Relaxed structures: SnSi7

Biaxial strain was applied to SnSi7 in the (11-20) plane. Positive strain is tensile. The atoms and the rest of the lattice relaxed, so that the only stress is the imposed one.

SnSi7 (R3), -1.5% biaxial strain in the (11-20) plane, relaxed in PBEsol (VASP):
8
Lattice="-1.8654 -2.7466 4.8652 -1.8713 5.4933 -0.0022 -1.8771 -2.7467 -4.8698" pbc="T T T"
Si -3.283 -0.802 -3.492
Si -2.291 2.349 -2.318
Si -2.277 -3.125 -0.917
Sn -4.277 -0.013 0.006
Si -1.498 0.01 -0.01
Si -3.285 3.363 1.023
Si -3.272 -2.566 2.464
Si -2.273 0.784 3.217

SnSi7 (R3), -3% biaxial strain in the (11-20) plane, relaxed in PBEsol (VASP):
8
Lattice="-1.8308 -2.7035 4.91 -1.8428 5.4096 -0.0029 -1.8547 -2.7061 -4.9203" pbc="T T T"
Si -3.217 -0.786 -3.531
Si -2.285 2.312 -2.352
Si -2.255 -3.075 -0.911
Sn -4.214 -0.03 0.013
Si -1.48 0.022 -0.024
Si -3.224 3.323 1.03
Si -3.194 -2.545 2.496
Si -2.245 0.78 3.226

SnSi7 (R3), -4.5% biaxial strain in the (11-20) plane, relaxed in PBEsol (VASP):
8
Lattice="-1.8053 -2.6552 4.9786 -1.8143 5.326 0.0052 -1.8233 -2.6708 -4.9933" pbc="T T T"
Si -3.153 -0.776 -3.577
Si -2.278 2.275 -2.388
Si -2.226 -3.028 -0.908
Sn -4.155 -0.055 0.032
Si -1.45 0.043 -0.041
Si -3.173 3.284 1.043
Si -3.119 -2.522 2.541
Si -2.218 0.78 3.26

SnSi7 (R3), -4.5% biaxial strain in the (11-20) plane, other dimensions held, relaxed in PBEsol (VASP):
8
Lattice="-1.8143 -2.663 4.8298 -1.8143 5.326 0 -1.8143 -2.663 -4.8298" pbc="T T T"
Si -3.128 -0.752 -3.497
Si -2.259 2.239 -2.301
Si -2.226 -3.007 -0.865
Sn -4.183 -0.033 0.021
Si -1.494 0.032 -0.027
Si -3.144 3.307 1.058
Si -3.109 -2.561 2.466
Si -2.228 0.774 3.144
